Relaxed structures: Ca2RhPdN

In Ca2RhPdN, one N atom in 6 was replaced by C or O. All runs used one cell of 30 atoms, in which the atoms and the lattice relaxed.

Ca2RhPdN (P4/mmm), relaxed in r2SCAN:
{"group": "P4/mmm", "cell": {"a": 4.961, "c": 3.748}, "sites": [["Ca", "2e", 0, 0.5, 0.5], ["N", "1b", 0, 0, 0.5], ["Pd", "1c", 0.5, 0.5, 0], ["Rh", "1a", 0, 0, 0]]}

Ca2RhPdN (P4/mmm), relaxed in PBEsol:
{"group": "P4/mmm", "cell": {"a": 4.903, "c": 3.732}, "sites": [["Ca", "2e", 0, 0.5, 0.5], ["N", "1b", 0, 0, 0.5], ["Pd", "1c", 0.5, 0.5, 0], ["Rh", "1a", 0, 0, 0]]}

C substituting for N in Ca2RhPdN (P4/mmm), 1 in 6, relaxed in r2SCAN:
{"group": "I4/mmm", "cell": {"a": 7.031, "c": 22.558}, "sites": [["C", "2a", 0, 0, 0], ["Ca", "8h", 0.2458, 0.2458, 0.5], ["Ca", "16m", 0.2482, 0.2482, 0.1669], ["N", "2b", 0, 0, 0.5], ["N", "4e", 0, 0, 0.1679], ["N", "4e", 0, 0, 0.3339], ["Pd", "4d", 0, 0.5, 0.25], ["Pd", "8g", 0, 0.5, 0.0839], ["Rh", "4e", 0, 0, 0.0813], ["Rh", "4e", 0, 0, 0.2516], ["Rh", "4e", 0, 0, 0.416]]}

C substituting for N in Ca2RhPdN (P4/mmm), 1 in 6, relaxed in PBEsol:
{"group": "I4/mmm", "cell": {"a": 6.948, "c": 22.463}, "sites": [["C", "2a", 0, 0, 0], ["Ca", "8h", 0.2462, 0.2462, 0.5], ["Ca", "16m", 0.2485, 0.2485, 0.1669], ["N", "2b", 0, 0, 0.5], ["N", "4e", 0, 0, 0.1678], ["N", "4e", 0, 0, 0.3339], ["Pd", "4d", 0, 0.5, 0.25], ["Pd", "8g", 0, 0.5, 0.0838], ["Rh", "4e", 0, 0, 0.0818], ["Rh", "4e", 0, 0, 0.2514], ["Rh", "4e", 0, 0, 0.4162]]}

O substituting for N in Ca2RhPdN (P4/mmm), 1 in 6, relaxed in r2SCAN:
{"group": "I4/mmm", "cell": {"a": 6.978, "c": 22.648}, "sites": [["Ca", "8h", 0.246, 0.246, 0], ["Ca", "16m", 0.2489, 0.2489, 0.3335], ["N", "2b", 0, 0, 0.5], ["N", "4e", 0, 0, 0.1697], ["N", "4e", 0, 0, 0.3338], ["O", "2a", 0, 0, 0], ["Pd", "4d", 0, 0.5, 0.25], ["Pd", "8g", 0, 0.5, 0.0824], ["Rh", "4e", 0, 0, 0.0882], ["Rh", "4e", 0, 0, 0.2512], ["Rh", "4e", 0, 0, 0.4171]]}

O substituting for N in Ca2RhPdN (P4/mmm), 1 in 6, relaxed in PBEsol:
{"group": "I4/mmm", "cell": {"a": 6.898, "c": 22.532}, "sites": [["Ca", "8h", 0.2465, 0.2465, 0], ["Ca", "16m", 0.249, 0.249, 0.3335], ["N", "2b", 0, 0, 0.5], ["N", "4e", 0, 0, 0.1692], ["N", "4e", 0, 0, 0.3337], ["O", "2a", 0, 0, 0], ["Pd", "4d", 0, 0.5, 0.25], ["Pd", "8g", 0, 0.5, 0.0825], ["Rh", "4e", 0, 0, 0.0877], ["Rh", "4e", 0, 0, 0.251], ["Rh", "4e", 0, 0, 0.4171]]}
